Relaxed structures: Ti7C2N5

The amount of O in Ti7C2N5 was varied, by putting it in place of one N atom (site 2 of 3) in cells of 42 and 14 atoms. In each cell the atoms and the lattice relaxed.

Ti7C2N5 (R-3m), relaxed in PBEsol:
{"group": "R-3m", "cell": {"a": 2.991, "c": 51.3}, "sites": [["C", "6c", 0, 0, 0.0716], ["N", "3b", 0, 0, 0.5], ["N", "6c", 0, 0, 0.2136], ["N", "6c", 0, 0, 0.3566], ["Ti", "3a", 0, 0, 0], ["Ti", "6c", 0, 0, 0.1433], ["Ti", "6c", 0, 0, 0.2856], ["Ti", "6c", 0, 0, 0.4285]]}

Ti7C2N5 (R-3m), relaxed in HSE06:
{"group": "R-3m", "cell": {"a": 2.993, "c": 51.382}, "sites": [["C", "6c", 0, 0, 0.0716], ["N", "3b", 0, 0, 0.5], ["N", "6c", 0, 0, 0.2136], ["N", "6c", 0, 0, 0.3565], ["Ti", "3a", 0, 0, 0], ["Ti", "6c", 0, 0, 0.1435], ["Ti", "6c", 0, 0, 0.2855], ["Ti", "6c", 0, 0, 0.4283]]}

Ti7C2N5 (R-3m), relaxed in HISS:
{"group": "R-3m", "cell": {"a": 2.983, "c": 51.209}, "sites": [["C", "6c", 0, 0, 0.0716], ["N", "3b", 0, 0, 0.5], ["N", "6c", 0, 0, 0.2136], ["N", "6c", 0, 0, 0.3565], ["Ti", "3a", 0, 0, 0], ["Ti", "6c", 0, 0, 0.1435], ["Ti", "6c", 0, 0, 0.2854], ["Ti", "6c", 0, 0, 0.4282]]}

O substituting for N (site 2 of 3) in Ti7C2N5 (R-3m), 6.67% O, relaxed in r2SCAN:
{"group": "C2/m", "cell": {"a": 5.224, "b": 9.046, "c": 17.326, "beta": 95.76}, "sites": [["C", "4i", 0.0715, 0.5, 0.2145], ["C", "8j", 0.0715, 0.1666, 0.2145], ["N", "4h", 0, 0.3333, 0.5], ["N", "4i", 0.1434, 0, 0.9302], ["N", "4i", 0.2142, 0.5, 0.6402], ["N", "8j", 0.1435, 0.3334, 0.9306], ["N", "8j", 0.213, 0.1663, 0.6402], ["O", "2c", 0, 0, 0.5], ["Ti", "2b", 0, 0.5, 0], ["Ti", "4g", 0, 0.1656, 0], ["Ti", "4i", 0.0707, 0, 0.7125], ["Ti", "4i", 0.1199, 0.5, 0.4282], ["Ti", "4i", 0.2128, 0, 0.1434], ["Ti", "8j", 0.0725, 0.3334, 0.7173], ["Ti", "8j", 0.1543, 0.1781, 0.4282], ["Ti", "8j", 0.2152, 0.3341, 0.1431]]}

O substituting for N (site 2 of 3) in Ti7C2N5 (R-3m), 6.67% O, relaxed in PBEsol:
{"group": "C2/m", "cell": {"a": 5.187, "b": 8.982, "c": 17.203, "beta": 95.76}, "sites": [["C", "4i", 0.0715, 0.5, 0.2145], ["C", "8j", 0.0714, 0.1666, 0.2145], ["N", "4h", 0, 0.3333, 0.5], ["N", "4i", 0.1434, 0, 0.9299], ["N", "4i", 0.2148, 0.5, 0.6405], ["N", "8j", 0.1433, 0.3333, 0.9303], ["N", "8j", 0.2129, 0.1661, 0.6405], ["O", "2c", 0, 0, 0.5], ["Ti", "2b", 0, 0.5, 0], ["Ti", "4g", 0, 0.1659, 0], ["Ti", "4i", 0.0706, 0, 0.7124], ["Ti", "4i", 0.1216, 0.5, 0.4281], ["Ti", "4i", 0.2131, 0, 0.1431], ["Ti", "8j", 0.0722, 0.3334, 0.7165], ["Ti", "8j", 0.1533, 0.1772, 0.4281], ["Ti", "8j", 0.2149, 0.3339, 0.1429]]}

O substituting for N (site 2 of 3) in Ti7C2N5 (R-3m), 6.67% O, relaxed in HSE06:
{"group": "C2/m", "cell": {"a": 5.197, "b": 8.999, "c": 17.214, "beta": 95.77}, "sites": [["C", "4i", 0.0716, 0.5, 0.2146], ["C", "8j", 0.0714, 0.1665, 0.2146], ["N", "4h", 0, 0.3333, 0.5], ["N", "4i", 0.1433, 0, 0.9303], ["N", "4i", 0.214, 0.5, 0.6402], ["N", "8j", 0.1437, 0.3334, 0.9308], ["N", "8j", 0.2132, 0.1665, 0.6402], ["O", "2c", 0, 0, 0.5], ["Ti", "2b", 0, 0.5, 0], ["Ti", "4g", 0, 0.1645, 0], ["Ti", "4i", 0.0708, 0, 0.7126], ["Ti", "4i", 0.1171, 0.5, 0.4287], ["Ti", "4i", 0.2123, 0, 0.1435], ["Ti", "8j", 0.0728, 0.3334, 0.7181], ["Ti", "8j", 0.1558, 0.1795, 0.4287], ["Ti", "8j", 0.2154, 0.3344, 0.1429]]}

O substituting for N (site 2 of 3) in Ti7C2N5 (R-3m), 6.67% O, relaxed in HISS:
{"group": "C2/m", "cell": {"a": 5.182, "b": 8.973, "c": 17.157, "beta": 95.78}, "sites": [["C", "4i", 0.0716, 0.5, 0.2146], ["C", "8j", 0.0714, 0.1664, 0.2146], ["N", "4h", 0, 0.3333, 0.5], ["N", "4i", 0.1433, 0, 0.9305], ["N", "4i", 0.2137, 0.5, 0.6401], ["N", "8j", 0.144, 0.3335, 0.9311], ["N", "8j", 0.2133, 0.1666, 0.6401], ["O", "2c", 0, 0, 0.5], ["Ti", "2b", 0, 0.5, 0], ["Ti", "4g", 0, 0.164, 0], ["Ti", "4i", 0.071, 0, 0.7129], ["Ti", "4i", 0.1157, 0.5, 0.4289], ["Ti", "4i", 0.2121, 0, 0.1438], ["Ti", "8j", 0.073, 0.3334, 0.7185], ["Ti", "8j", 0.1566, 0.1802, 0.4289], ["Ti", "8j", 0.2156, 0.3346, 0.143]]}

O substituting for N (site 2 of 3) in Ti7C2N5 (R-3m), 20% O, relaxed in r2SCAN:
14
Lattice="1.5077 2.6113 0 -1.5077 2.6113 0 0 -1.7409 17.2665" pbc="T T T"
Ti 0 0 0
N 0 1.741 1.206
Ti 0 3.482 2.478
C 0 0 3.693
Ti 0 1.741 4.925
N 0 3.482 6.202
Ti 0 0 7.316
O 0 1.741 8.633
Ti 0 3.482 9.951
N 0 0 11.065
Ti 0 1.741 12.341
C 0 3.482 13.573
Ti 0 0 14.789
N 0 1.741 16.061

O substituting for N (site 2 of 3) in Ti7C2N5 (R-3m), 20% O, relaxed in PBEsol:
14
Lattice="1.4969 2.5928 0 -1.4969 2.5928 0 0 -1.7285 17.1417" pbc="T T T"
Ti 0 0 0
N 0 1.729 1.202
Ti 0 3.457 2.453
C 0 0 3.668
Ti 0 1.729 4.896
N 0 3.457 6.152
Ti 0 0 7.27
O 0 1.729 8.571
Ti 0 3.457 9.871
N 0 0 10.99
Ti 0 1.729 12.246
C 0 3.457 13.474
Ti 0 0 14.688
N 0 1.729 15.94

O substituting for N (site 2 of 3) in Ti7C2N5 (R-3m), 20% O, relaxed in HSE06:
14
Lattice="1.4994 2.5971 0 -1.4994 2.5971 0 0 -1.7314 17.1565" pbc="T T T"
Ti 0 0 0
N 0 1.731 1.201
Ti 0 3.463 2.465
C 0 0 3.665
Ti 0 1.731 4.904
N 0 3.463 6.153
Ti 0 0 7.254
O 0 1.731 8.578
Ti 0 3.463 9.903
N 0 0 11.004
Ti 0 1.731 12.252
C 0 3.463 13.492
Ti 0 0 14.691
N 0 1.731 15.956

O substituting for N (site 2 of 3) in Ti7C2N5 (R-3m), 20% O, relaxed in HISS:
14
Lattice="1.4946 2.5886 0 -1.4946 2.5886 0 0 -1.7258 17.0988" pbc="T T T"
Ti 0 0 0
N 0 1.726 1.195
Ti 0 3.452 2.462
C 0 0 3.651
Ti 0 1.726 4.887
N 0 3.452 6.129
Ti 0 0 7.226
O 0 1.726 8.549
Ti 0 3.452 9.872
N 0 0 10.97
Ti 0 1.726 12.211
C 0 3.452 13.448
Ti 0 0 14.637
N 0 1.726 15.904
